Relaxed structures: InAlAsSb

In InAlAsSb, every Sb atom was replaced by P or Bi. Each began in the structure of InAlAsSb, and the atoms and the lattice relaxed within its symmetry.

InAlAsBi (R3m), relaxed in PBEsol (GPAW):
{"group": "R3m", "cell": {"a": 4.398, "c": 21.405}, "sites": [["Al", "3a", 0, 0, 0.4936], ["As", "3a", 0, 0, 0.3787], ["Bi", "3a", 0, 0, 0.8714], ["In", "3a", 0, 0, 0.0063]]}

InAlAsBi (R3m), held on the lattice of InAlAsSb, relaxed in PBEsol (GPAW):
{"group": "R3m", "cell": {"a": 4.327, "c": 21.073}, "sites": [["Al", "3a", 0, 0, 0.4936], ["As", "3a", 0, 0, 0.3785], ["Bi", "3a", 0, 0, 0.8716], ["In", "3a", 0, 0, 0.0063]]}
